Monoclinic Ni3Cu7 from first principles

The starting structure is a calculated one from the Alexandria database (agm003291161).

Structure relaxed by r2SCAN in the program VASP. Relaxed separately: the machine-learned potential PET-OMat-S.

Computing times, on virtual CPUs of a shared Intel Xeon server
Method | k-points | One run
r2SCAN (VASP) | 10×10×7 | not given
r2SCAN (GPAW) | 10×10×7 | 23 min on 8 CPUs
PET-OMat-S | n/a | under 1 s on 1 CPU
One run is the wall time to compute the 10-atom cell from scratch, at fixed geometry with those k-points, plus any analysis of its bands, orbitals and charges, which differs between methods.

The properties listed below are for a state with no moment on Ni. The density of states is a broadened average over interpolated bands, and can be 20% or more from the value at the Fermi level itself.

data_Ni3Cu7
_symmetry_space_group_name_H-M 'C2/m'
_symmetry_Int_Tables_number 12
_cell_length_a 12.751
_cell_length_b 3.556
_cell_length_c 5.008
_cell_angle_alpha 90
_cell_angle_beta 101.9
_cell_angle_gamma 90
loop_
_atom_site_label
_atom_site_fract_x
_atom_site_fract_y
_atom_site_fract_z
Ni1 0 0 0
Ni2 0.2008 0 0.5984
Cu1 0 0 0.5
Cu2 0.1998 0 0.1006
Cu3 0.6008 0 0.3009
Cu4 0.4 0 0.1998

Formation energy (eV/atom): r2SCAN gives 0.032, PET-OMat-S gives 0.012
Volume per atom (Å³): r2SCAN gives 11.11, PET-OMat-S gives 11.42
Bulk modulus (GPa): PET-OMat-S gives 161
Density of states at E_F (states/eV per atom): r2SCAN gives 0.55

It has no band gap in r2SCAN, and the states at the Fermi level are mainly Ni d and Cu d.

At 0 K, PET-OMat-S finds no imaginary vibration in a supercell of 80 atoms. In r2SCAN it is unstable against its elements.